Relaxed structures: Mg4FeRh5

The amount of Pt in Mg4FeRh5 was varied, by putting it in place of one Rh atom (site 2 of 3) in cells of 40, 20 and 10 atoms. In each cell the atoms and the lattice relaxed.

Mg4FeRh5 (P4/mmm), spin-polarized, relaxed in PBEsol (our DFT code):
{"group": "P4/mmm", "cell": {"a": 3.052, "c": 15.332}, "sites": [["Fe", "1a", 0, 0, 0], ["Mg", "2g", 0, 0, 0.1971], ["Mg", "2g", 0, 0, 0.3985], ["Rh", "1d", 0.5, 0.5, 0.5], ["Rh", "2h", 0.5, 0.5, 0.0911], ["Rh", "2h", 0.5, 0.5, 0.2966]]}

Mg4FeRh5 (P4/mmm), spin-polarized, relaxed in LDA (VASP):
{"group": "P4/mmm", "cell": {"a": 3.026, "c": 15.16}, "sites": [["Fe", "1a", 0, 0, 0], ["Mg", "2g", 0, 0, 0.1971], ["Mg", "2g", 0, 0, 0.3985], ["Rh", "1d", 0.5, 0.5, 0.5], ["Rh", "2h", 0.5, 0.5, 0.0909], ["Rh", "2h", 0.5, 0.5, 0.2965]]}

Mg4FeRh5 (P4/mmm), spin-polarized, relaxed in HSE06 (our DFT code):
{"group": "P4/mmm", "cell": {"a": 3.064, "c": 15.386}, "sites": [["Fe", "1a", 0, 0, 0], ["Mg", "2g", 0, 0, 0.1978], ["Mg", "2g", 0, 0, 0.3989], ["Rh", "1d", 0.5, 0.5, 0.5], ["Rh", "2h", 0.5, 0.5, 0.0926], ["Rh", "2h", 0.5, 0.5, 0.2974]]}

Pt substituting for Rh (site 2 of 3) in Mg4FeRh5 (P4/mmm), 5% Pt, spin-polarized, relaxed in PBEsol (our DFT code):
{"group": "I4mm", "cell": {"a": 6.11, "c": 30.687}, "sites": [["Fe", "8c", 0.2474, 0.2474, 0.7494], ["Mg", "8c", 0.2489, 0.2489, 0.8489], ["Mg", "8c", 0.2494, 0.2494, 0.1513], ["Mg", "8c", 0.2498, 0.2498, 0.4495], ["Mg", "8c", 0.2498, 0.2498, 0.5506], ["Pt", "2a", 0, 0, 0.2964], ["Rh", "2a", 0, 0, 0.0001], ["Rh", "2a", 0, 0, 0.1015], ["Rh", "2a", 0, 0, 0.2048], ["Rh", "2a", 0, 0, 0.3985], ["Rh", "2a", 0, 0, 0.5], ["Rh", "2a", 0, 0, 0.6016], ["Rh", "2a", 0, 0, 0.7041], ["Rh", "2a", 0, 0, 0.7956], ["Rh", "2a", 0, 0, 0.8988], ["Rh", "4b", 0, 0.5, 0.0001], ["Rh", "4b", 0, 0.5, 0.1015], ["Rh", "4b", 0, 0.5, 0.2043], ["Rh", "4b", 0, 0.5, 0.2953], ["Rh", "4b", 0, 0.5, 0.3987]]}

Pt substituting for Rh (site 2 of 3) in Mg4FeRh5 (P4/mmm), 10% Pt, spin-polarized, relaxed in PBEsol (our DFT code):
20
Lattice="-3.0576 3.0576 0 -3.0576 -3.0576 0 3.0576 0 15.3539" pbc="T T T"
Pt -1.529 -1.529 1.431
Rh -1.529 1.529 1.386
Mg -3.058 0 3.057
Mg 0 0 3.057
Rh -1.529 -1.529 4.578
Rh -1.529 1.529 4.582
Mg -3.058 0 6.134
Mg 0 0 6.134
Rh -1.529 -1.529 7.679
Rh -1.529 1.529 7.684
Mg -3.058 0 9.231
Mg 0 0 9.231
Rh -1.529 -1.529 10.785
Rh -1.529 1.529 10.788
Mg -3.058 0 12.309
Mg 0 0 12.309
Rh -1.529 -1.529 13.94
Rh -1.529 1.529 13.952
Fe -3.058 0 15.314
Fe 0 0 15.314

Pt substituting for Rh (site 2 of 3) in Mg4FeRh5 (P4/mmm), 20% Pt, spin-polarized, relaxed in PBEsol (our DFT code):
10
Lattice="3.0686 0 0 0 3.0686 0 0 0 15.3252" pbc="T T T"
Pt 1.534 1.534 1.419
Mg 0 0 3.077
Rh 1.534 1.534 4.584
Mg 0 0 6.132
Rh 1.534 1.534 7.671
Mg 0 0 9.21
Rh 1.534 1.534 10.759
Mg 0 0 12.268
Rh 1.534 1.534 13.912
Fe 0 0 15.257

Pt substituting for Rh (site 2 of 3) in Mg4FeRh5 (P4/mmm), 20% Pt, spin-polarized, relaxed in LDA (VASP):
10
Lattice="3.038 0 0 0 3.038 0 0 0 15.1934" pbc="T T T"
Pt 1.519 1.519 1.411
Mg 0 0 3.052
Rh 1.519 1.519 4.548
Mg 0 0 6.082
Rh 1.519 1.519 7.607
Mg 0 0 9.132
Rh 1.519 1.519 10.667
Mg 0 0 12.163
Rh 1.519 1.519 13.785
Fe 0 0 15.116

Pt substituting for Rh (site 2 of 3) in Mg4FeRh5 (P4/mmm), 20% Pt, spin-polarized, relaxed in HSE06 (our DFT code):
10
Lattice="3.0778 0 0 0 3.0778 0 0 0 15.4102" pbc="T T T"
Pt 1.539 1.539 1.451
Mg 0 0 3.127
Rh 1.539 1.539 4.617
Mg 0 0 6.17
Rh 1.539 1.539 7.711
Mg 0 0 9.253
Rh 1.539 1.539 10.809
Mg 0 0 12.314
Rh 1.539 1.539 13.973
Fe 0 0 15.332
